Relaxed structures: ScIn2AlO6

A uniaxial stress strained ScIn2AlO6 along [100]. Positive strain is tensile. Indices refer to the conventional cell of the ordered crystal (Cm). The atoms and the rest of the lattice relaxed, so that the only stress is the imposed one.

ScIn2AlO6 (Cm), -1% uniaxial strain along [100], relaxed in PBE (VASP):
{"group": "Cm", "cell": {"a": 12.982, "b": 3.278, "c": 6.275, "beta": 102.53}, "sites": [["Al", "2a", 0.4065, 0.5, 0.2013], ["In", "2a", 0.1007, 0, 0.8126], ["In", "2a", 0.3464, 0, 0.6795], ["O", "2a", 0.0097, 0.5, 0.7234], ["O", "2a", 0.16, 0, 0.1356], ["O", "2a", 0.1765, 0, 0.5576], ["O", "2a", 0.3302, 0.5, 0.4151], ["O", "2a", 0.3408, 0.5, 0.9138], ["O", "2a", 0.4782, 0, 0.2369], ["Sc", "2a", 0.1511, 0.5, 0.3241]]}

ScIn2AlO6 (Cm), -0.5% uniaxial strain along [100], relaxed in PBE (VASP):
{"group": "Cm", "cell": {"a": 13.047, "b": 3.275, "c": 6.261, "beta": 102.46}, "sites": [["Al", "2a", 0.0927, 0, 0.7976], ["In", "2a", 0.1539, 0.5, 0.3199], ["In", "2a", 0.4008, 0.5, 0.1889], ["O", "2a", 0.0211, 0.5, 0.762], ["O", "2a", 0.1581, 0, 0.0853], ["O", "2a", 0.17, 0, 0.5852], ["O", "2a", 0.3232, 0.5, 0.4416], ["O", "2a", 0.3403, 0.5, 0.8656], ["O", "2a", 0.4913, 0, 0.2778], ["Sc", "2a", 0.3485, 0, 0.6762]]}

ScIn2AlO6 (Cm), +0.5% uniaxial strain along [100], relaxed in PBE (VASP):
{"group": "Cm", "cell": {"a": 13.179, "b": 3.269, "c": 6.238, "beta": 102.43}, "sites": [["Al", "2a", 0.4085, 0.5, 0.2044], ["In", "2a", 0.097, 0, 0.808], ["In", "2a", 0.3456, 0, 0.6812], ["O", "2a", 0.007, 0.5, 0.7213], ["O", "2a", 0.1592, 0, 0.1321], ["O", "2a", 0.1774, 0, 0.5594], ["O", "2a", 0.3298, 0.5, 0.4144], ["O", "2a", 0.3435, 0.5, 0.9163], ["O", "2a", 0.48, 0, 0.2402], ["Sc", "2a", 0.1521, 0.5, 0.3228]]}

ScIn2AlO6 (Cm), +1% uniaxial strain along [100], relaxed in PBE (VASP):
{"group": "Cm", "cell": {"a": 13.244, "b": 3.266, "c": 6.226, "beta": 102.44}, "sites": [["Al", "2a", 0.409, 0.5, 0.2054], ["In", "2a", 0.096, 0, 0.8063], ["In", "2a", 0.3453, 0, 0.6817], ["O", "2a", 0.0062, 0.5, 0.7211], ["O", "2a", 0.1589, 0, 0.1309], ["O", "2a", 0.1776, 0, 0.5598], ["O", "2a", 0.3297, 0.5, 0.4142], ["O", "2a", 0.3442, 0.5, 0.9171], ["O", "2a", 0.4806, 0, 0.2413], ["Sc", "2a", 0.1525, 0.5, 0.3222]]}

ScIn2AlO6 (Cm), +1% uniaxial strain along [100], other dimensions held, relaxed in PBE (VASP):
{"group": "Cm", "cell": {"a": 13.244, "b": 3.272, "c": 6.252, "beta": 102.56}, "sites": [["Al", "2a", 0.4087, 0.5, 0.205], ["In", "2a", 0.0968, 0, 0.8065], ["In", "2a", 0.3457, 0, 0.6813], ["O", "2a", 0.0068, 0.5, 0.7224], ["O", "2a", 0.1582, 0, 0.1313], ["O", "2a", 0.1776, 0, 0.5595], ["O", "2a", 0.3297, 0.5, 0.4139], ["O", "2a", 0.3442, 0.5, 0.9165], ["O", "2a", 0.4801, 0, 0.2416], ["Sc", "2a", 0.1522, 0.5, 0.322]]}
